Relaxed structures: InSe

Films of InSe with (010) faces were cut to different thicknesses. Each has the bulk's composition, and bare surfaces. The in-plane lattice was held at the bulk's, and all atoms relaxed.

The (010) surface of InSe (Pnnm), 5.6 Å film, relaxed in PBE (VASP):
4
Lattice="4.1862 0 0 0 4.9453 0 0 0 15.9318" pbc="T T F"
Se 2.093 2.594 6.451
In 0 4.472 6.745
In 2.093 2 9.186
Se 0 0.122 9.481

The (010) surface of InSe (Pnnm), 11.1 Å film, relaxed in PBE (VASP):
8
Lattice="4.1862 0 0 0 4.9453 0 0 0 21.4909" pbc="T T F"
Se 2.093 2.457 6.746
In 0 4.327 6.673
Se 0 0.101 9.294
In 2.093 1.898 9.398
In 2.093 3.047 12.093
Se 0 4.844 12.197
Se 2.093 2.489 14.745
In 0 0.618 14.818

The (010) surface of InSe (Pnnm), 16.7 Å film, relaxed in PBE (VASP):
12
Lattice="4.1862 0 0 0 4.9453 0 0 0 27.05" pbc="T T F"
In 0 4.426 6.641
Se 2.093 2.546 6.681
Se 0 0.178 9.245
In 2.093 1.926 9.367
In 2.093 3.085 12.032
Se 0 4.797 12.435
Se 2.093 2.324 14.615
In 0 0.612 15.018
In 0 4.399 17.683
Se 2.093 2.65 17.805
Se 0 0.073 20.369
In 2.093 1.953 20.409

The (010) surface of InSe (Pnnm), 22.2 Å film, relaxed in PBE (VASP):
16
Lattice="4.1862 0 0 0 4.9453 0 0 0 32.609" pbc="T T F"
In 0 4.409 6.642
Se 2.093 2.529 6.691
Se 0 0.151 9.243
In 2.093 1.897 9.374
In 2.093 3.048 12.041
Se 0 4.757 12.42
Se 2.093 2.279 14.617
In 0 0.572 14.991
In 0 4.374 17.618
Se 2.093 2.667 17.992
Se 0 0.188 20.189
In 2.093 1.897 20.568
In 2.093 3.048 23.235
Se 0 4.794 23.366
Se 2.093 2.416 25.918
In 0 0.536 25.967
